BaSr2Sc2S6 (I4mm)

This crystal was built from Ba3Y2S6 (I4/mmm; itself made from Ba3In2O6 by substitution) by replacing Y by Sc, then replacing 66.7% of the Ba by Sr in an ordered pattern.

How was it computed?
PBEsol: plane-wave DFT (VASP), gave the structure
PET-MAD-S 1.6: machine-learned potential, relaxed for itself

Computing times, on virtual CPUs of a shared server
Method | k-points | One run
PBEsol (VASP) | 5×5×5 | 2.6 min on 2 CPUs
PET-MAD-S 1.6 | n/a | under 1 s on 1 CPU
One run is the wall time to compute the 11-atom cell from scratch, at fixed geometry with those k-points, plus any analysis of its bands, orbitals and charges, which differs between methods.

The formation energy's elemental references include the S8 molecule.

Where are the atoms?
data_BaSr2Sc2S6
_symmetry_space_group_name_H-M 'I4mm'
_symmetry_Int_Tables_number 107
_cell_length_a 4.847
_cell_length_b 4.847
_cell_length_c 23.808
_cell_angle_alpha 90
_cell_angle_beta 90
_cell_angle_gamma 90
loop_
_atom_site_label
_atom_site_fract_x
_atom_site_fract_y
_atom_site_fract_z
S1 0 0 0.7986
S2 0 0 0.199
S3 0 0.5 0.422
S4 0 0.5 0.08
Sc1 0 0 0.8988
Sc2 0 0 0.1004
Sr1 0 0 0.673
Ba1 0 0 0.3254
Sr2 0 0 0.5008

Sc has 5 S at 2.35 to 2.49 Å.

What does the calculation predict?
Property | Method and value
Band gap (eV) | PBEsol gives 1.03
Formation energy (eV/atom) | PBEsol gives −2.018, PET-MAD-S 1.6 gives −2.323
Volume per atom (Å³) | PBEsol gives 25.42, PET-MAD-S 1.6 gives 26.26
Bulk modulus (GPa) | PET-MAD-S 1.6 gives 53
Harmonic-mean electron mass (m_e) | PBEsol gives 1.004
Harmonic-mean hole mass (m_e) | PBEsol gives 0.58

In PBEsol the gap is direct; the valence edge is mainly S p.

What is known of its stability?
At 0 K, PET-MAD-S 1.6 finds it unstable, with imaginary vibration in a supercell of 44 atoms (down to 47i cm⁻¹).